Relaxed structures: CoPdSi2

Biaxial strain was applied to CoPdSi2 in the (001) plane. Positive strain is tensile. The atoms and the rest of the lattice relaxed, so that the only stress is the imposed one.

CoPdSi2 (P21), -1.6% biaxial strain in the (001) plane, relaxed in PBE (VASP):
{"group": "P2_1", "cell": {"a": 4.566, "b": 4.589, "c": 4.764, "beta": 91.7}, "sites": [["Co", "2a", 0.1526, 0.6543, 0.9035], ["Pd", "2a", 0.3524, 0.3538, 0.4043], ["Si", "2a", 0.137, 0.8418, 0.3815], ["Si", "2a", 0.3351, 0.1502, 0.9222]]}

CoPdSi2 (P21), -0.8% biaxial strain in the (001) plane, relaxed in PBE (VASP):
{"group": "P2_1", "cell": {"a": 4.603, "b": 4.626, "c": 4.705, "beta": 91.79}, "sites": [["Co", "2a", 0.1528, 0.6549, 0.9006], ["Pd", "2a", 0.3522, 0.3548, 0.4037], ["Si", "2a", 0.1376, 0.8415, 0.3837], ["Si", "2a", 0.3327, 0.1488, 0.921]]}

CoPdSi2 (P21), +0.8% biaxial strain in the (001) plane, relaxed in PBE (VASP):
{"group": "P2_1", "cell": {"a": 4.608, "b": 4.701, "c": 4.677, "beta": 91.85}, "sites": [["Co", "2a", 0.1046, 0.3439, 0.8484], ["Pd", "2a", 0.4012, 0.143, 0.353], ["Si", "2a", 0.082, 0.8539, 0.6723], ["Si", "2a", 0.3869, 0.6592, 0.138]]}

CoPdSi2 (P21), +1.6% biaxial strain in the (001) plane, relaxed in PBE (VASP):
{"group": "P2_1", "cell": {"a": 4.566, "b": 4.738, "c": 4.714, "beta": 91.8}, "sites": [["Co", "2a", 0.1071, 0.3435, 0.8502], ["Pd", "2a", 0.3992, 0.1415, 0.3542], ["Si", "2a", 0.0838, 0.8552, 0.6753], ["Si", "2a", 0.388, 0.6597, 0.1378]]}

CoPdSi2 (P21), +1.6% biaxial strain in the (001) plane, other dimensions held, relaxed in PBE (VASP):
{"group": "P2_1", "cell": {"a": 4.654, "b": 4.738, "c": 4.714, "beta": 91.87}, "sites": [["Co", "2a", 0.1064, 0.3458, 0.852], ["Pd", "2a", 0.3987, 0.1408, 0.3556], ["Si", "2a", 0.0818, 0.8532, 0.6738], ["Si", "2a", 0.3882, 0.6603, 0.1373]]}
